Relaxed structures: Ti2Pd

In Ti2Pd, every Ti atom was replaced by Zr, Hf or Bi. Each began in the structure of Ti2Pd, and the atoms and the lattice relaxed within its symmetry.

Ti2Pd (I4/mmm), relaxed in r2SCAN-L (VASP):
{"group": "I4/mmm", "cell": {"a": 3.103, "c": 10.018}, "sites": [["Pd", "2a", 0, 0, 0], ["Ti", "4e", 0, 0, 0.3353]]}

Zr2Pd (I4/mmm), relaxed in PBEsol (VASP):
{"group": "I4/mmm", "cell": {"a": 3.315, "c": 10.605}, "sites": [["Pd", "2a", 0, 0, 0], ["Zr", "4e", 0, 0, 0.3437]]}

Zr2Pd (I4/mmm), relaxed in r2SCAN-L (VASP):
{"group": "I4/mmm", "cell": {"a": 3.343, "c": 10.837}, "sites": [["Pd", "2a", 0, 0, 0], ["Zr", "4e", 0, 0, 0.3432]]}

Hf2Pd (I4/mmm), relaxed in r2SCAN-L (VASP):
{"group": "I4/mmm", "cell": {"a": 3.267, "c": 10.891}, "sites": [["Hf", "4e", 0, 0, 0.3415], ["Pd", "2a", 0, 0, 0]]}

Bi2Pd (I4/mmm), relaxed in PBEsol (VASP):
{"group": "I4/mmm", "cell": {"a": 3.362, "c": 12.791}, "sites": [["Bi", "4e", 0, 0, 0.363], ["Pd", "2a", 0, 0, 0]]}

Bi2Pd (I4/mmm), relaxed in LDA (GPAW):
{"group": "I4/mmm", "cell": {"a": 3.332, "c": 12.689}, "sites": [["Bi", "4e", 0, 0, 0.3632], ["Pd", "2a", 0, 0, 0]]}

Bi2Pd (I4/mmm), relaxed in r2SCAN-L (VASP):
{"group": "I4/mmm", "cell": {"a": 3.407, "c": 13.182}, "sites": [["Bi", "4e", 0, 0, 0.3657], ["Pd", "2a", 0, 0, 0]]}

Zr2Pd (I4/mmm), held on the lattice of Ti2Pd, relaxed in PBEsol (VASP):
{"group": "I4/mmm", "cell": {"a": 3.084, "c": 9.788}, "sites": [["Pd", "2a", 0, 0, 0], ["Zr", "4e", 0, 0, 0.3415]]}

Zr2Pd (I4/mmm), held on the lattice of Ti2Pd, relaxed in r2SCAN (VASP):
{"group": "I4/mmm", "cell": {"a": 3.104, "c": 9.945}, "sites": [["Pd", "2a", 0, 0, 0], ["Zr", "4e", 0, 0, 0.3416]]}

Zr2Pd (I4/mmm), held on the lattice of Ti2Pd, relaxed in r2SCAN-L (VASP):
{"group": "I4/mmm", "cell": {"a": 3.103, "c": 10.018}, "sites": [["Pd", "2a", 0, 0, 0], ["Zr", "4e", 0, 0, 0.3416]]}
